Relaxed structures: Cu2CdSnS2Se2

In Cu2CdSnS2Se2, one Se atom in 8 was replaced by As, Te or Bi. All runs used one cell of 32 atoms, in which the atoms and the lattice relaxed.

Cu2CdSnS2Se2 (Fmm2), relaxed in r2SCAN+D3(BJ):
{"group": "Fmm2", "cell": {"a": 8.029, "b": 8.036, "c": 11.12}, "sites": [["Cd", "4a", 0, 0, 0.2289], ["Cu", "8b", 0.25, 0.25, 0.001], ["S", "8d", 0.2394, 0, 0.5985], ["Se", "8c", 0, 0.2469, 0.8789], ["Sn", "4a", 0, 0, 0.7356]]}

Cu2CdSnS2Se2 (Fmm2), relaxed in HSE12s+SOC:
{"group": "Fmm2", "cell": {"a": 8.091, "b": 8.156, "c": 11.253}, "sites": [["Cd", "4a", 0, 0, 0.2301], ["Cu", "8b", 0.25, 0.25, 0.4999], ["S", "8d", 0.2367, 0, 0.6034], ["Se", "8c", 0, 0.2442, 0.8742], ["Sn", "4a", 0, 0, 0.7361]]}

As substituting for Se in Cu2CdSnS2Se2 (Fmm2), 1 in 8, relaxed in r2SCAN:
32
Lattice="0 -8.0089 0 -8.0896 4.0045 5.6264 -8.0887 4.0045 -5.625" pbc="T T T"
Se -6.108 -4.004 -4.238
Sn -4.038 0 -2.654
Sn -8.193 4.004 -2.715
Cd -4.059 -4.004 -2.618
Sn -12.14 0 -2.617
Cd -12.048 4.004 -2.619
Cd -8.06 0 -2.528
S -8.076 -2.108 -1.108
S -12.143 -1.926 -1.092
S -4.048 -1.931 -1.12
S -12.143 1.926 -1.092
S -4.048 1.931 -1.12
S -8.076 2.108 -1.108
Cu -2.019 -6.008 0.024
Cu -10.104 -2.002 -0.023
Cu -6.062 -2.003 -0.009
Cu -2.019 -2.001 0.024
Cu -14.165 1.993 0.005
Cu -10.104 2.002 -0.023
Cu -6.062 2.003 -0.009
Cu -14.165 6.016 0.005
As -2.061 0 1.273
Se -6.028 -4.004 1.383
Se -2.032 -4.004 1.398
Se -10.081 0 1.366
Se -6.081 0 1.371
Se -14.129 4.004 1.38
Se -10.132 4.004 1.374
Sn -8.073 0 2.948
Cd -8.084 -4.004 3.053
S -8.091 -1.904 4.514
S -8.091 1.904 4.514

As substituting for Se in Cu2CdSnS2Se2 (Fmm2), 1 in 8, relaxed in PBEsol:
32
Lattice="0 -7.9337 0 -8.0095 3.9668 5.6017 -8.0091 3.9668 -5.6011" pbc="T T T"
Sn -8.118 3.967 -2.705
Cd -4.015 -3.967 -2.605
Sn -12.019 0 -2.604
Sn -3.997 0 -2.642
Cd -11.926 3.967 -2.6
Cd -7.98 0 -2.515
S -7.997 -2.074 -1.084
S -12.023 -1.928 -1.066
S -4.01 -1.932 -1.093
S -12.023 1.928 -1.066
S -4.01 1.932 -1.093
S -7.997 2.074 -1.084
Cu -2.003 -5.937 0.001
Cu -10.006 -1.984 -0.021
Cu -6.004 -1.984 -0.006
Cu -2.003 -1.997 0.001
Cu -14.026 1.976 0.005
Cu -10.006 1.984 -0.021
Cu -6.004 1.984 -0.006
Cu -14.026 5.958 0.005
As -2.058 0 1.242
Se -9.997 0 1.339
Se -5.997 0 1.348
Se -10.012 3.967 1.348
Se -5.985 -3.967 1.357
Se -1.991 -3.967 1.376
Se -14.042 0 1.365
Se -14.007 3.967 1.355
Sn -7.991 0 2.934
Cd -8.002 -3.967 3.042
S -8.011 -1.903 4.516
S -8.011 1.903 4.516

As substituting for Se in Cu2CdSnS2Se2 (Fmm2), 1 in 8, relaxed in r2SCAN+D3(BJ):
32
Lattice="0 -7.9599 0 -8.0446 3.9799 5.5938 -8.044 3.9799 -5.5929" pbc="T T T"
Se -6.073 -3.98 -4.217
Sn -8.15 3.98 -2.703
Cd -4.036 -3.98 -2.602
Sn -12.072 0 -2.603
Sn -4.016 0 -2.64
Cd -11.98 3.98 -2.6
Cd -8.014 0 -2.507
S -8.031 -2.096 -1.098
S -12.077 -1.917 -1.082
S -4.025 -1.922 -1.11
S -12.077 1.917 -1.082
S -4.025 1.922 -1.11
S -8.031 2.096 -1.098
Cu -2.009 -5.966 0.018
Cu -10.048 -1.991 -0.024
Cu -6.027 -1.991 -0.009
Cu -2.009 -1.994 0.018
Cu -14.088 1.982 0.003
Cu -10.048 1.991 -0.024
Cu -6.027 1.991 -0.009
Cu -14.088 5.978 0.003
As -2.052 0 1.26
Se -5.996 -3.98 1.373
Se -2.015 -3.98 1.39
Se -10.029 0 1.353
Se -6.042 0 1.361
Se -14.054 3.98 1.37
Se -10.071 3.98 1.364
Sn -8.029 0 2.927
Cd -8.038 -3.98 3.04
S -8.047 -1.892 4.491
S -8.047 1.892 4.491

As substituting for Se in Cu2CdSnS2Se2 (Fmm2), 1 in 8, relaxed in HSE06:
32
Lattice="0 -8.0166 0 -8.1553 4.0083 5.6517 -8.1555 4.0083 -5.6518" pbc="T T T"
Se -6.168 -4.008 -4.222
Se -10.217 0 -4.211
Sn -4.07 0 -2.675
Sn -8.246 4.008 -2.723
Cd -4.095 -4.008 -2.632
Sn -12.248 0 -2.634
Cd -12.166 4.008 -2.633
Cd -8.115 0 -2.546
S -4.08 -1.914 -1.156
S -4.08 1.914 -1.156
S -8.143 -2.118 -1.144
S -12.239 -1.911 -1.132
S -12.239 1.911 -1.132
S -8.143 2.118 -1.144
Cu -2.036 -6.007 0.008
Cu -10.182 -1.999 -0.02
Cu -6.114 -2 -0.006
Cu -2.036 -2.01 0.008
Cu -14.279 1.99 0.008
Cu -10.182 1.999 -0.02
Cu -6.114 2 -0.006
Cu -14.279 6.026 0.008
As -2.069 0 1.314
Se -6.065 -4.008 1.422
Se -10.156 0 1.413
Se -6.149 0 1.415
Se -14.228 4.008 1.418
Se -10.229 4.008 1.413
Sn -8.146 0 2.959
Cd -8.153 -4.008 3.055
S -8.155 -1.896 4.501
S -8.155 1.896 4.501

Te substituting for Se in Cu2CdSnS2Se2 (Fmm2), 1 in 8, relaxed in r2SCAN:
32
Lattice="0 -8.1113 0 -8.1081 4.0557 5.6127 -8.1225 4.0557 -5.6332" pbc="T T T"
Sn -12.172 0 -2.651
Sn -4.068 0 -2.67
Sn -8.057 -4.056 -2.584
Cd -4.05 -4.056 -2.641
Cd -8.121 0 -2.573
Cd -12.266 4.056 -2.463
S -4.078 -1.962 -1.162
S -4.078 1.962 -1.162
S -8.088 -2.099 -1.083
S -12.183 -1.911 -1.08
S -12.183 1.911 -1.08
S -8.088 2.099 -1.083
Cu -2.042 -5.989 -0.103
Cu -2.042 -2.123 -0.103
Cu -10.134 -2.033 -0.023
Cu -6.06 -2.027 0.006
Cu -14.23 2.028 -0.015
Cu -10.134 2.033 -0.023
Cu -6.06 2.027 0.006
Cu -14.23 6.084 -0.015
Se -10.092 0 1.335
Te -2.051 0 1.336
Se -14.183 4.056 1.347
Se -10.171 4.056 1.349
Se -6.037 -4.056 1.368
Se -2.05 -4.056 1.374
Se -14.231 0 1.35
Se -6.089 0 1.369
Sn -8.099 0 2.93
Cd -8.111 4.056 3.023
S -8.103 -1.926 4.468
S -8.103 1.926 4.468

Te substituting for Se in Cu2CdSnS2Se2 (Fmm2), 1 in 8, relaxed in PBEsol:
32
Lattice="0 -8.0388 0 -8.0291 4.0194 5.5856 -8.0415 4.0194 -5.6033" pbc="T T T"
Sn -4.027 0 -2.658
Sn -7.973 -4.019 -2.57
Cd -4.009 -4.019 -2.622
Sn -12.053 0 -2.639
Cd -8.037 0 -2.557
Cd -12.142 4.019 -2.448
S -8.012 -2.062 -1.059
S -4.039 -1.961 -1.134
S -12.063 -1.91 -1.054
S -12.063 1.91 -1.054
S -4.039 1.961 -1.134
S -8.012 2.062 -1.059
Cu -2.022 -5.93 -0.104
Cu -2.022 -2.109 -0.104
Cu -10.036 -2.016 -0.016
Cu -6.004 -2.008 0.009
Cu -14.088 2.011 -0.01
Cu -10.036 2.016 -0.016
Cu -6.004 2.008 0.009
Cu -14.088 6.028 -0.01
Se -5.998 -4.019 1.337
Se -2.01 -4.019 1.345
Se -14.073 0 1.322
Se -10.012 0 1.309
Se -6.009 0 1.342
Te -2.043 0 1.312
Se -14.062 4.019 1.321
Se -10.051 4.019 1.322
Sn -8.019 0 2.915
Cd -8.03 4.019 3.011
S -8.024 -1.926 4.465
S -8.024 1.926 4.465

Te substituting for Se in Cu2CdSnS2Se2 (Fmm2), 1 in 8, relaxed in r2SCAN+D3(BJ):
32
Lattice="0 -8.0622 0 -8.0643 4.0311 5.578 -8.079 4.0311 -5.599" pbc="T T T"
Sn -4.047 0 -2.657
Sn -8.014 -4.031 -2.57
Cd -4.027 -4.031 -2.625
Sn -12.106 0 -2.637
Cd -8.077 0 -2.553
Cd -12.201 4.031 -2.441
S -4.057 -1.951 -1.154
S -4.057 1.951 -1.154
S -8.044 -2.085 -1.073
S -12.117 -1.898 -1.069
S -12.117 1.898 -1.069
S -8.044 2.085 -1.073
Cu -2.032 -5.951 -0.107
Cu -2.032 -2.111 -0.107
Cu -10.079 -2.022 -0.024
Cu -6.027 -2.014 0.006
Cu -14.154 2.016 -0.016
Cu -10.079 2.022 -0.024
Cu -6.027 2.014 0.006
Cu -14.154 6.046 -0.016
Se -14.152 0 1.338
Se -10.04 0 1.322
Te -2.045 0 1.326
Se -14.111 4.031 1.336
Se -10.112 4.031 1.338
Se -6.008 -4.031 1.357
Se -2.035 -4.031 1.363
Se -6.05 0 1.358
Sn -8.055 0 2.909
Cd -8.068 4.031 3.008
S -8.059 -1.915 4.442
S -8.059 1.915 4.442

Te substituting for Se in Cu2CdSnS2Se2 (Fmm2), 1 in 8, relaxed in HSE06:
32
Lattice="0 -8.1248 0 -8.174 4.0624 5.634 -8.1888 4.0624 -5.655" pbc="T T T"
Se -6.181 -4.062 -4.242
Cd -4.083 -4.062 -2.655
Sn -12.275 0 -2.664
Sn -4.1 0 -2.686
Sn -8.128 -4.062 -2.607
Cd -8.182 0 -2.586
Cd -12.36 4.062 -2.495
S -4.109 -1.947 -1.2
S -4.109 1.947 -1.2
S -8.152 -2.12 -1.124
S -12.283 -1.903 -1.123
S -12.283 1.903 -1.123
S -8.152 2.12 -1.124
Cu -2.058 -5.994 -0.095
Cu -2.058 -2.131 -0.095
Cu -10.217 -2.037 -0.016
Cu -6.11 -2.031 0.013
Cu -14.345 2.03 -0.006
Cu -10.217 2.037 -0.016
Cu -6.11 2.031 0.013
Cu -14.345 6.095 -0.006
Se -6.076 -4.062 1.411
Se -2.08 -4.062 1.424
Se -10.164 0 1.374
Se -6.154 0 1.406
Te -2.054 0 1.358
Se -14.285 4.062 1.389
Se -10.266 4.062 1.39
Sn -8.167 0 2.936
Cd -8.18 4.062 3.03
S -8.171 -1.915 4.451
S -8.171 1.915 4.451

Te substituting for Se in Cu2CdSnS2Se2 (Fmm2), 1 in 8, relaxed in HSE12s+SOC:
32
Lattice="0 -8.1199 0 -8.1906 4.06 5.645 -8.2055 4.06 -5.6661" pbc="T T T"
Se -6.199 -4.06 -4.234
Se -10.296 0 -4.218
Cd -4.092 -4.06 -2.664
Sn -12.301 0 -2.667
Sn -4.108 0 -2.692
Sn -8.146 -4.06 -2.614
Cd -8.196 0 -2.592
Cd -12.384 4.06 -2.506
S -4.117 -1.938 -1.219
S -4.117 1.938 -1.219
S -8.168 -2.126 -1.141
S -12.309 -1.896 -1.142
S -12.309 1.896 -1.142
S -8.168 2.126 -1.141
Cu -2.062 -5.985 -0.095
Cu -2.062 -2.135 -0.095
Cu -10.237 -2.036 -0.014
Cu -6.121 -2.029 0.016
Cu -14.375 2.027 -0.002
Cu -10.237 2.036 -0.014
Cu -6.121 2.029 0.016
Cu -14.375 6.092 -0.002
Se -6.081 -4.06 1.432
Se -10.18 0 1.392
Se -6.174 0 1.424
Te -2.054 0 1.368
Se -14.307 4.06 1.409
Se -10.294 4.06 1.41
Sn -8.185 0 2.941
Cd -8.196 4.06 3.033
S -8.188 -1.907 4.443
S -8.188 1.907 4.443

Bi substituting for Se in Cu2CdSnS2Se2 (Fmm2), 1 in 8, relaxed in r2SCAN:
32
Lattice="0 -8.0425 0 -8.1356 4.0213 5.6697 -8.144 4.0213 -5.6816" pbc="T T T"
Se -6.157 -4.021 -4.261
Se -10.17 0 -4.208
Cd -4.07 -4.021 -2.716
Sn -4.068 0 -2.701
Sn -8.196 4.021 -2.652
Sn -12.23 0 -2.613
Cd -8.075 0 -2.506
Cd -12.204 4.021 -2.5
S -4.108 -1.965 -1.176
S -4.108 1.965 -1.176
S -8.1 -2.104 -1.066
S -8.1 2.104 -1.066
S -12.229 -1.905 -1.047
S -12.229 1.905 -1.047
Cu -2.059 -5.761 -0.182
Cu -2.059 -2.282 -0.182
Cu -10.158 -2.015 -0.021
Cu -6.081 -2.01 0.019
Cu -14.284 1.998 0.018
Cu -10.158 2.015 -0.021
Cu -6.081 2.01 0.019
Cu -14.284 6.045 0.018
Bi -2.142 0 1.149
Se -6.042 -4.021 1.413
Se -10.118 0 1.362
Se -6.078 0 1.395
Se -14.227 4.021 1.394
Se -10.191 4.021 1.384
Sn -8.095 0 2.921
Cd -8.131 -4.021 3.064
S -8.123 -1.891 4.51
S -8.123 1.891 4.51

Bi substituting for Se in Cu2CdSnS2Se2 (Fmm2), 1 in 8, relaxed in PBEsol:
32
Lattice="0 -7.9697 0 -8.0504 3.9848 5.6466 -8.0523 3.9848 -5.6492" pbc="T T T"
Se -6.076 -3.985 -4.255
Se -10.039 0 -4.189
Cd -4.016 -3.985 -2.696
Sn -4.021 0 -2.685
Sn -12.1 0 -2.593
Sn -8.111 3.985 -2.635
Cd -7.98 0 -2.485
Cd -12.047 3.985 -2.473
S -4.071 -1.968 -1.148
S -4.071 1.968 -1.148
S -8.018 -2.071 -1.038
S -12.1 -1.907 -1.015
S -12.1 1.907 -1.015
S -8.018 2.071 -1.038
Cu -2.039 -5.684 -0.198
Cu -2.039 -2.286 -0.198
Cu -10.052 -1.999 -0.009
Cu -6.019 -1.99 0.03
Cu -14.13 1.981 0.029
Cu -10.052 1.999 -0.009
Cu -6.019 1.99 0.03
Cu -14.13 5.989 0.029
Bi -2.126 0 1.107
Se -10.022 0 1.339
Se -6.001 -3.985 1.386
Se -5.972 0 1.374
Se -14.094 3.985 1.374
Se -10.062 3.985 1.362
Sn -7.997 0 2.906
Cd -8.045 -3.985 3.06
S -8.039 -1.887 4.511
S -8.039 1.887 4.511

Bi substituting for Se in Cu2CdSnS2Se2 (Fmm2), 1 in 8, relaxed in r2SCAN+D3(BJ):
32
Lattice="0 -7.9881 0 -8.0912 3.994 5.6386 -8.0978 3.994 -5.6479" pbc="T T T"
Se -6.123 -3.994 -4.239
Se -10.107 0 -4.172
Cd -4.045 -3.994 -2.705
Sn -4.045 0 -2.686
Sn -12.162 0 -2.594
Sn -8.155 3.994 -2.641
Cd -8.024 0 -2.48
Cd -12.122 3.994 -2.483
S -4.089 -1.957 -1.167
S -4.089 1.957 -1.167
S -8.056 -2.093 -1.053
S -8.056 2.093 -1.053
S -12.164 -1.895 -1.034
S -12.164 1.895 -1.034
Cu -2.051 -5.706 -0.187
Cu -2.051 -2.282 -0.187
Cu -10.103 -2.004 -0.022
Cu -6.046 -1.998 0.021
Cu -14.208 1.986 0.018
Cu -10.103 2.004 -0.022
Cu -6.046 1.998 0.021
Cu -14.208 6.002 0.018
Bi -2.131 0 1.125
Se -10.061 0 1.349
Se -6.012 -3.994 1.406
Se -6.034 0 1.386
Se -14.152 3.994 1.388
Se -10.131 3.994 1.379
Sn -8.046 0 2.899
Cd -8.086 -3.994 3.054
S -8.08 -1.876 4.488
S -8.08 1.876 4.488

Bi substituting for Se in Cu2CdSnS2Se2 (Fmm2), 1 in 8, relaxed in HSE06:
32
Lattice="0 -8.0423 0 -8.2109 4.0212 5.6926 -8.2198 4.0212 -5.7052" pbc="T T T"
Se -6.13 0 -4.253
Se -6.223 -4.021 -4.24
Se -10.284 0 -4.187
Cd -4.116 -4.021 -2.725
Sn -4.102 0 -2.718
Sn -8.266 4.021 -2.67
Sn -12.352 0 -2.631
Cd -8.144 0 -2.52
Cd -12.333 4.021 -2.523
S -4.14 -1.94 -1.209
S -4.14 1.94 -1.209
S -8.173 -2.115 -1.104
S -12.339 -1.89 -1.09
S -12.339 1.89 -1.09
S -8.173 2.115 -1.104
Cu -2.076 -5.739 -0.204
Cu -2.076 -2.303 -0.204
Cu -10.244 -2.012 -0.017
Cu -6.139 -2.01 0.025
Cu -14.409 1.994 0.028
Cu -10.244 2.012 -0.017
Cu -6.139 2.01 0.025
Cu -14.409 6.048 0.028
Bi -2.157 0 1.177
Se -10.208 0 1.41
Se -6.156 0 1.436
Se -10.3 4.021 1.428
Se -6.093 -4.021 1.46
Sn -8.177 0 2.928
Cd -8.215 4.021 3.074
S -8.197 -1.879 4.496
S -8.197 1.879 4.496
